Relaxed structures: InSb

The crystal structure of InSb at 1 GPa was changed from rocksalt to NiAs type or wurtzite. The composition was held, and the atoms and the lattice relaxed at 1 GPa within each structure's symmetry.

InSb (Fm-3m), at 1 GPa, relaxed in WC (SIESTA):
{"group": "Fm-3m", "cell": {"a": 6.032}, "sites": [["In", "4a", 0, 0, 0], ["Sb", "4b", 0, 0, 0.5]]}

InSb (P63/mmc), at 1 GPa, relaxed in r2SCAN (VASP):
{"group": "P6_3/mmc", "cell": {"a": 4.231, "c": 7.241}, "sites": [["In", "2a", 0, 0, 0], ["Sb", "2c", "1/3", "2/3", 0.25]]}

InSb (P63/mmc), at 1 GPa, relaxed in PBEsol (VASP):
{"group": "P6_3/mmc", "cell": {"a": 4.16, "c": 7.286}, "sites": [["In", "2a", 0, 0, 0], ["Sb", "2c", "1/3", "2/3", 0.25]]}

InSb (P63/mmc), at 1 GPa, relaxed in WC (SIESTA):
{"group": "P6_3/mmc", "cell": {"a": 4.189, "c": 7.307}, "sites": [["In", "2a", 0, 0, 0], ["Sb", "2c", "1/3", "2/3", 0.25]]}

InSb (P63mc), at 1 GPa, relaxed in r2SCAN (VASP):
{"group": "P6_3mc", "cell": {"a": 4.59, "c": 7.558}, "sites": [["In", "2b", "1/3", "2/3", 0.0011], ["Sb", "2b", "1/3", "2/3", 0.3749]]}

InSb (P63mc), at 1 GPa, relaxed in PBEsol (VASP):
{"group": "P6_3mc", "cell": {"a": 4.565, "c": 7.514}, "sites": [["In", "2b", "1/3", "2/3", 0.0011], ["Sb", "2b", "1/3", "2/3", 0.3749]]}

InSb (P63mc), at 1 GPa, relaxed in WC (SIESTA):
{"group": "P6_3mc", "cell": {"a": 4.58, "c": 7.538}, "sites": [["In", "2b", "1/3", "2/3", 0.0011], ["Sb", "2b", "1/3", "2/3", 0.3749]]}
